Relaxed structures: Hf3ZrO8

One point defect at a time was put into Hf3ZrO8: O vacancy (10-fold site); Hf vacancy (site 2 of 2); Zr-on-Hf antisite (site 2 of 2). The perfect cell has 24 atoms. Its lattice was held, and the atoms relaxed.

Hf3ZrO8 (P-42m), relaxed in PBEsol (Quantum ESPRESSO):
{"group": "P-42m", "cell": {"a": 5.049, "c": 5.152}, "sites": [["Hf", "1d", 0.5, 0.5, 0], ["Hf", "2f", 0, 0.5, 0.5], ["O", "4n", 0.2506, 0.2506, 0.2977], ["O", "4n", 0.2507, 0.2507, 0.7965], ["Zr", "1a", 0, 0, 0]]}

A neutral O vacancy (10-fold site) in Hf3ZrO8 (P-42m), 24-atom cell, relaxed in PBEsol (Quantum ESPRESSO):
23
Lattice="-5.0487 5.0487 0 -5.0487 -5.0487 0 5.0487 0 5.1525" pbc="T T T"
Hf -2.51 -2.539 0.03
Zr -5.057 0.008 0.019
O -3.79 -3.782 1.046
O -1.267 -1.259 1.046
O -6.323 -1.23 1.045
O -3.819 1.274 1.045
O -6.334 1.285 1.521
O -1.318 1.318 1.538
O -3.786 3.786 1.518
O -3.783 -1.266 1.599
Hf -7.552 0.01 2.587
Hf -2.503 0.013 2.56
Hf -5.058 2.504 2.587
Hf -0.013 2.503 2.56
O -1.336 -1.309 3.621
O -3.808 1.198 3.619
O 1.309 1.336 3.621
O -1.198 3.808 3.619
O -1.254 -3.794 4.099
O 1.269 -1.269 4.11
O -1.26 1.26 4.097
Hf -2.538 -2.511 5.131
Zr -4.983 -0.066 5.11

A neutral Hf vacancy (site 2 of 2) in Hf3ZrO8 (P-42m), 24-atom cell, spin-polarized, relaxed in PBEsol (Quantum ESPRESSO):
{"group": "I-4m2", "cell": {"a": 7.14, "c": 10.305}, "sites": [["Hf", "2b", 0, 0, 0.5], ["Hf", "8h", 0.2484, 0.2516, 0.25], ["O", "8i", 0, 0.2232, 0.3812], ["O", "8i", 0, 0.2377, 0.8726], ["O", "8i", 0, 0.2812, 0.6326], ["O", "8i", 0, 0.2841, 0.1418], ["Zr", "4f", 0, 0.5, 0.0089]]}

A neutral Zr-on-Hf antisite (site 2 of 2) in Hf3ZrO8 (P-42m), 24-atom cell, relaxed in PBEsol (Quantum ESPRESSO):
{"group": "I-4m2", "cell": {"a": 7.14, "c": 10.305}, "sites": [["Hf", "2d", 0, 0.5, 0.75], ["Hf", "8g", 0.25, 0.25, 0], ["O", "8i", 0, 0.2495, 0.3991], ["O", "8i", 0, 0.2499, 0.1477], ["O", "8i", 0, 0.2507, 0.6482], ["O", "8i", 0, 0.2513, 0.8987], ["Zr", "2c", 0, 0.5, 0.25], ["Zr", "4e", 0, 0, 0.2505]]}
